Relaxed structures: Sb2Te3

In Sb2Te3, every Sb atom was replaced by Sc or Bi. Each began in the structure of Sb2Te3, and the atoms and the lattice relaxed within its symmetry.

Sb2Te3 (C2/c), unstable to distortion according to a learned potential, relaxed in PBEsol (GPAW):
{"group": "C2/c", "cell": {"a": 10.983, "b": 7.809, "c": 7.596, "beta": 107.58}, "sites": [["Sb", "8f", 0.1761, 0.3543, 0.6988], ["Te", "4e", 0, 0.387, 0.25], ["Te", "8f", 0.1436, 0.0466, 0.9526]]}

Sb2Te3 (C2/c), unstable to distortion according to a learned potential, relaxed in LDA (CP2K):
{"group": "C2/c", "cell": {"a": 11.027, "b": 7.876, "c": 7.617, "beta": 107.57}, "sites": [["Sb", "8f", 0.1766, 0.3572, 0.701], ["Te", "4e", 0, 0.3875, 0.25], ["Te", "8f", 0.1438, 0.0471, 0.9509]]}

Bi2Te3 (C2/c), unstable to distortion according to a learned potential, relaxed in PBEsol (GPAW):
{"group": "C2/c", "cell": {"a": 11.377, "b": 7.886, "c": 7.756, "beta": 108.15}, "sites": [["Bi", "8f", 0.172, 0.3459, 0.6955], ["Te", "4e", 0, 0.3877, 0.25], ["Te", "8f", 0.1467, 0.0397, 0.9545]]}

Bi2Te3 (C2/c), unstable to distortion according to a learned potential, relaxed in LAK (VASP) (doubtful: it relaxed to a cell whose proportions differ from the given one's by over 8%):
{"group": "C2/c", "cell": {"a": 11.738, "b": 9.184, "c": 8.11, "beta": 105.47}, "sites": [["Bi", "8f", 0.1775, 0.3887, 0.726], ["Te", "4e", 0, 0.3823, 0.25], ["Te", "8f", 0.1563, 0.0461, 0.9353]]}

Bi2Te3 (C2/c), unstable to distortion according to a learned potential, relaxed in LDA (CP2K):
{"group": "C2/c", "cell": {"a": 11.353, "b": 7.932, "c": 7.748, "beta": 108.21}, "sites": [["Bi", "8f", 0.1734, 0.35, 0.6988], ["Te", "4e", 0, 0.3878, 0.25], ["Te", "8f", 0.1447, 0.0422, 0.9509]]}
